Relaxed structures: Sc2MnTeO8

One point defect at a time was put into Sc2MnTeO8: O vacancy (next to 1 Mn and 2 Sc); Sc vacancy; Mn-on-Sc antisite. The perfect cell has 24 atoms. Its lattice was held, and the atoms relaxed.

Sc2MnTeO8 (Cmmm), spin-polarized, relaxed in r2SCAN:
{"group": "Cmmm", "cell": {"a": 6.494, "b": 6.799, "c": 6.102}, "sites": [["Mn", "2a", 0, 0, 0], ["O", "4g", 0.2137, 0.5, 0], ["O", "4h", 0.2081, 0.5, 0.5], ["O", "8n", 0, 0.1817, 0.2521], ["Sc", "4l", 0, 0.5, 0.2406], ["Te", "2d", 0, 0, 0.5]]}

Sc2MnTeO8 (Cmmm), spin-polarized, relaxed in PBEsol:
{"group": "Cmmm", "cell": {"a": 6.485, "b": 6.779, "c": 6.096}, "sites": [["Mn", "2a", 0, 0, 0], ["O", "4g", 0.2138, 0.5, 0], ["O", "4h", 0.2059, 0.5, 0.5], ["O", "8n", 0, 0.1823, 0.2495], ["Sc", "4l", 0, 0.5, 0.2398], ["Te", "2d", 0, 0, 0.5]]}

A neutral O vacancy (next to 1 Mn and 2 Sc) in Sc2MnTeO8 (Cmmm), 24-atom cell, spin-polarized, relaxed in r2SCAN:
{"group": "Imm2", "cell": {"a": 6.799, "b": 12.204, "c": 6.494}, "sites": [["Mn", "2a", 0, 0, 0.0283], ["Mn", "2b", 0, 0.5, 0.9977], ["O", "2a", 0, 0, 0.3345], ["O", "2b", 0, 0.5, 0.2847], ["O", "2b", 0, 0.5, 0.7107], ["O", "4d", 0, 0.2515, 0.2884], ["O", "4d", 0, 0.2524, 0.7064], ["O", "8e", 0.1797, 0.1229, 0.9928], ["O", "8e", 0.1911, 0.3635, 0.001], ["Sc", "4d", 0, 0.134, 0.4888], ["Sc", "4d", 0, 0.382, 0.4982], ["Te", "4d", 0, 0.2494, 0.9957]]}

A neutral O vacancy (next to 1 Mn and 2 Sc) in Sc2MnTeO8 (Cmmm), 24-atom cell, spin-polarized, relaxed in PBEsol:
{"group": "Imm2", "cell": {"a": 6.779, "b": 12.191, "c": 6.485}, "sites": [["Mn", "2a", 0, 0, 0.9728], ["Mn", "2b", 0, 0.5, 0.0018], ["O", "2a", 0, 0, 0.6686], ["O", "2b", 0, 0.5, 0.2881], ["O", "2b", 0, 0.5, 0.7157], ["O", "4d", 0, 0.2515, 0.7089], ["O", "4d", 0, 0.2526, 0.2957], ["O", "8e", 0.1804, 0.1219, 0.0075], ["O", "8e", 0.1911, 0.3657, 0.9986], ["Sc", "4d", 0, 0.1331, 0.5108], ["Sc", "4d", 0, 0.3823, 0.5015], ["Te", "4d", 0, 0.2496, 0.0041]]}

A neutral Sc vacancy in Sc2MnTeO8 (Cmmm), 24-atom cell, spin-polarized, relaxed in r2SCAN:
23
Lattice="6.4937 0 0 0 -6.7987 0 -3.2469 -3.3993 -6.1022" pbc="T T T"
Mn 0 -6.799 -5.951
Mn 3.247 -3.399 -5.914
O 3.247 -8.969 -4.591
O 0 -8.008 -4.581
Sc 3.247 -6.799 -4.621
O 0 -5.59 -4.581
O 3.247 -4.628 -4.591
O -1.426 -3.399 -3.092
O 1.426 -3.399 -3.092
Te 0 -6.799 -3.031
O 1.93 -6.799 -3.031
O 4.564 -6.799 -3.031
Te 3.247 -3.399 -2.914
Sc 0 -3.399 -1.701
O 0 -5.515 -1.588
O 0 -1.283 -1.588
O 3.247 -4.687 -1.46
O 3.247 -2.112 -1.46
Sc 3.247 -6.799 -1.411
O 1.621 -6.799 -0.109
O 4.872 -6.799 -0.109
O 1.422 -3.399 -0.019
O 5.072 -3.399 -0.019

A neutral Sc vacancy in Sc2MnTeO8 (Cmmm), 24-atom cell, spin-polarized, relaxed in PBEsol:
23
Lattice="6.4848 0 0 0 -6.7789 0 -3.2424 -3.3895 -6.0956" pbc="T T T"
Mn 0 -6.779 -5.913
Mn 3.242 -3.389 -5.893
Sc 3.242 -6.779 -4.666
O 3.242 -8.947 -4.59
O 0 -7.983 -4.601
O 0 -5.575 -4.601
O 3.242 -4.611 -4.59
O 1.938 -6.779 -3.055
O 4.547 -6.779 -3.055
O -1.41 -3.389 -3.081
O 1.41 -3.389 -3.081
Te 0 -6.779 -2.995
Te 3.242 -3.389 -2.885
Sc 0 -3.389 -1.667
O 0 -5.486 -1.58
O 0 -1.292 -1.58
Sc 3.242 -6.779 -1.412
O 3.242 -4.682 -1.427
O 3.242 -2.097 -1.427
O 1.611 -6.779 -0.133
O 4.874 -6.779 -0.133
O 1.424 -3.389 -0.026
O 5.061 -3.389 -0.026

A neutral Mn-on-Sc antisite in Sc2MnTeO8 (Cmmm), 24-atom cell, spin-polarized, relaxed in r2SCAN:
24
Lattice="6.4937 0 0 0 -6.7987 0 -3.2469 -3.3993 -6.1022" pbc="T T T"
Mn 0 -6.799 -6.081
Mn 3.247 -3.399 -6.057
O -1.32 -3.399 -5.992
O 1.32 -3.399 -5.992
O 3.247 -8.959 -4.585
O 0 -8.051 -4.556
Sc 3.247 -6.799 -4.638
O 0 -5.546 -4.556
O 3.247 -4.638 -4.585
Mn 0 -3.399 -4.608
O -1.303 -3.399 -3.15
O 1.303 -3.399 -3.15
Te 3.247 -3.399 -3.081
Te 0 -6.799 -3.037
O 1.898 -6.799 -3.032
O 4.596 -6.799 -3.032
O 3.247 -4.647 -1.619
O 3.247 -2.152 -1.619
O 0 -5.572 -1.5
Sc 0 -3.399 -1.492
O 0 -1.226 -1.5
Sc 3.247 -6.799 -1.434
O 1.381 -3.399 -0.017
O 5.113 -3.399 -0.017
